Hexagonal Ba3InN3 from first principles

This crystal was derived from Ba3GaN3 (P63/m) by replacing Ga by In.

Method
The geometry is from r2SCAN (our DFT code, 500 eV cutoff) under symmetry constraints. Single-point runs followed with the hybrid HSE06 (VASP).

Computing times, on virtual CPUs of a shared AMD EPYC server
Method | k-points | One run
r2SCAN (our DFT code) | 4×4×5 | 39 s on 1 CPU
r2SCAN+SOC (our DFT code) | 4×4×5 | 93 s on 2 CPUs
TASK (VASP) | 4×4×5 | not given
HISS (our DFT code) | 2×2×3 | 69 s on 1 CPU
HSE06 (VASP) | 2×2×3 | not given
One run is the wall time to compute the 14-atom cell from scratch, at fixed geometry with those k-points, plus any analysis of its bands, orbitals and charges, which differs between methods.

For the thermal conductivity, force constants were fitted to randomly displaced supercells, with k-meshes of their own, for the phonons' Boltzmann equation with three-phonon, four-phonon and isotope scattering. The crystal is perfect, ordered and at its 0 K volume, and conduction and scattering by electrons are left out. With r2SCAN or PBEsol, half of about 90 measured crystals came within a fifth and nine in ten within a factor of 2, not counting the softest and most anharmonic, for which no value is given. Heat that tunnels between modes is added, by Wigner's formula. A learned potential lacks long-range dipole forces, and is typically 10 to 25% from DFT.

Structure
The crystal is hexagonal (P63/m). Its primitive cell in POSCAR format:
Ba3InN3
1.0
8.1619 0 0
-4.081 7.0684 0
0 0 5.8511
N In Ba
6 2 6
Direct
0.0887 0.6948 0.25
0.9113 0.3052 0.75
0.3939 0.0887 0.75
0.6061 0.9113 0.25
0.3052 0.3939 0.25
0.6948 0.6061 0.75
0.3333 0.6667 0.25
0.6667 0.3333 0.75
0.3549 0.0715 0.25
0.6451 0.9285 0.75
0.2834 0.3549 0.75
0.7166 0.6451 0.25
0.9285 0.2834 0.25
0.0715 0.7166 0.75

Properties
Band gap (eV): r2SCAN gives 0.53, HSE06 gives 1.07
Formation energy (eV/atom): r2SCAN gives −0.508
Volume per atom (Å³): r2SCAN gives 24.11
Mean lattice thermal conductivity at 300 K (W/(m K)): r2SCAN gives 2.03

In r2SCAN the gap is indirect; the valence edge is mainly N p. TASK in the program VASP disagrees on the band gap, giving 1.56 eV. The hybrid HISS in our DFT code disagrees on the band gap, giving 1.41 eV.

Stability
At 0 K, r2SCAN finds no imaginary vibration at the zone centre.